Relaxed structures: Ge4SSeTe2

Biaxial strain was applied to a sheet of Ge4SSeTe2 in its plane. Positive strain is tensile. Only the atoms relaxed in the strained cells.

A sheet of Ge4SSeTe2, relaxed in rev-vdW-DF2 (VASP):
8
Lattice="4.0402 0 0 0 4.3008 0 0 0 21.8015" pbc="T T F"
S 2.02 2.117 6.643
Ge 0 3.69 6.587
Ge 2.02 1.882 9.052
Te 0 4.199 9.335
Te 2.02 2.072 12.432
Ge 0 0.091 12.728
Ge 2.02 2.442 15.198
Se 0 4.184 15.29

A sheet of Ge4SSeTe2, relaxed in LDA (GPAW):
8
Lattice="3.9634 0 0 0 4.1251 0 0 0 21.8015" pbc="T T F"
S 1.982 2.009 6.748
Ge 0 3.58 6.714
Ge 1.982 1.831 9.133
Te 0 4.001 9.427
Te 1.982 2.017 12.344
Ge 0 0.05 12.651
Ge 1.982 2.297 15.069
Se 0 4.048 15.178

A sheet of Ge4SSeTe2, +1% biaxial strain in its plane, relaxed in rev-vdW-DF2 (VASP):
8
Lattice="4.0787 0 0 0 4.3461 0 0 0 21.8015" pbc="T T F"
S 2.039 2.132 6.645
Ge 0 3.693 6.582
Ge 2.039 1.87 9.048
Te 0 4.234 9.318
Te 2.039 2.104 12.45
Ge 0 0.126 12.73
Ge 2.039 2.501 15.207
Se 0 4.234 15.285

A sheet of Ge4SSeTe2, +1% biaxial strain in its plane, relaxed in LDA (GPAW):
8
Lattice="4.0032 0 0 0 4.167 0 0 0 21.8015" pbc="T T F"
S 2.002 2.029 6.749
Ge 0 3.584 6.713
Ge 2.002 1.831 9.131
Te 0 4.038 9.415
Te 2.002 2.04 12.358
Ge 0 0.073 12.651
Ge 2.002 2.353 15.073
Se 0 4.087 15.174

A sheet of Ge4SSeTe2, +2% biaxial strain in its plane, relaxed in rev-vdW-DF2 (VASP):
8
Lattice="4.1191 0 0 0 4.3891 0 0 0 21.8015" pbc="T T F"
S 2.06 2.195 6.647
Ge 0 3.745 6.578
Ge 2.06 1.913 9.042
Te 0 4.32 9.298
Te 2.06 2.078 12.469
Ge 0 0.106 12.733
Ge 2.06 2.513 15.215
Se 0 4.231 15.282

A sheet of Ge4SSeTe2, +2% biaxial strain in its plane, relaxed in LDA (GPAW):
8
Lattice="4.0428 0 0 0 4.2083 0 0 0 21.8015" pbc="T T F"
Ge 0 3.58 6.712
S 2.021 2.04 6.75
Ge 2.021 1.819 9.126
Te 0 4.065 9.402
Te 2.021 2.07 12.372
Ge 0 0.107 12.652
Ge 2.021 2.417 15.078
Se 0 4.135 15.172

A sheet of Ge4SSeTe2, +3% biaxial strain in its plane, relaxed in rev-vdW-DF2 (VASP):
8
Lattice="4.1595 0 0 0 4.4321 0 0 0 21.8015" pbc="T T F"
Ge 0 3.76 6.572
S 2.08 2.225 6.652
Ge 2.08 1.917 9.039
Te 0 4.373 9.278
Te 2.08 2.09 12.487
Ge 0 0.126 12.735
Ge 2.08 2.555 15.223
Se 0 4.262 15.277

A sheet of Ge4SSeTe2, +3% biaxial strain in its plane, relaxed in LDA (GPAW):
8
Lattice="4.0825 0 0 0 4.2495 0 0 0 21.8015" pbc="T T F"
Ge 0 3.596 6.711
S 2.041 2.071 6.752
Ge 2.041 1.826 9.121
Te 0 4.113 9.388
Te 2.041 2.082 12.385
Ge 0 0.122 12.655
Ge 2.041 2.459 15.083
Se 0 4.162 15.168
